Crystal record: Zn3CdSSe2Te (Ima2)

This crystal was derived from Cd4SSe2Te (Amm2; itself made from CdSe by substitution) by replacing 75% of the Cd by Zn in an ordered pattern.

How was it computed?
VASP relaxed the cell in HSE06, with PBE PAW potentials (S, Zn, Se, Cd, Te_GW), a 450 eV cutoff, Gaussian smearing of 0.02 eV, 25% exact exchange screened at 0.2 1/Å, and energies, forces and stresses corrected to twice the k-points along each axis by r2SCAN's change. That geometry also served for G0W0@PBEsol (VASP).

Computing times, on virtual CPUs of a shared AMD EPYC server
Method | k-points | One run
HSE06 (VASP) | 2×2×2 | 7.9 min on 16 CPUs
r2SCAN (VASP) | 4×4×4 | 5.6 min on 16 CPUs
r2SCAN+rVV10 (VASP) | 4×4×4 | 19 min on 8 CPUs
B3LYP (VASP) | 2×2×2 | 5.3 min on 16 CPUs
G0W0@PBEsol (VASP) | 2×2×2 | 32 min on 16 CPUs
One run is the wall time to compute the 16-atom cell from scratch, at fixed geometry with those k-points, plus any analysis of its bands, orbitals and charges, which differs between methods. Semilocal runs correct the energies, forces and stresses of HSE06 (VASP) for a coarse k-mesh, and a single run's time leaves them out.

The G0W0@PBEsol gap is rough, as its basis and k-mesh aren't fully converged. Spin-orbit coupling is left out of the properties listed below, though the crystal holds Te. The formation energy's elemental references include the S8 molecule. The HSE06 k-mesh is coarse, which can put its gap about 0.05 eV off.

Where are the atoms?
data_Zn3CdSSe2Te
_symmetry_space_group_name_H-M 'Ima2'
_symmetry_Int_Tables_number 46
_cell_length_a 8.281
_cell_length_b 8.281
_cell_length_c 11.709
_cell_angle_alpha 90
_cell_angle_beta 90
_cell_angle_gamma 90
loop_
_atom_site_label
_atom_site_fract_x
_atom_site_fract_y
_atom_site_fract_z
S1 0.25 0.5122 0.3814
Se1 0.5114 0.2481 0.12
Zn1 0 0 0.9931
Zn2 0 0 0.5102
Cd1 0.25 0.2685 0.2477
Zn3 0.25 0.7342 0.2494
Te1 0.75 0.0078 0.3782

What is known of its stability?
At 0 K, the machine-learned potential MACE-MPA-0 finds no imaginary vibration at the zone centre. Its HSE06 energy of mixing from Cd4SSe2Te and Zn4SSe2Te in the Amm2 structure is +13 meV/atom.

What does the calculation predict?
Property | HSE06 | G0W0@PBEsol
Band gap (eV) | 1.47 | 1.28
Formation energy (eV/atom) | −0.745 | n/a
Volume per atom (Å³) | 25.09 | n/a

In HSE06 the gap is direct in this ordered cell; the valence edge is mainly Te p and Se p. vdW-DF3-opt1 typically makes a semiconductor's gap 1.2 eV too narrow. VdW-DF3-opt1 in the program Quantum ESPRESSO disagrees on the band gap, giving 0.32 eV. Local-orbital LDA in the program GPAW disagrees on the band gap, giving 0.33 eV.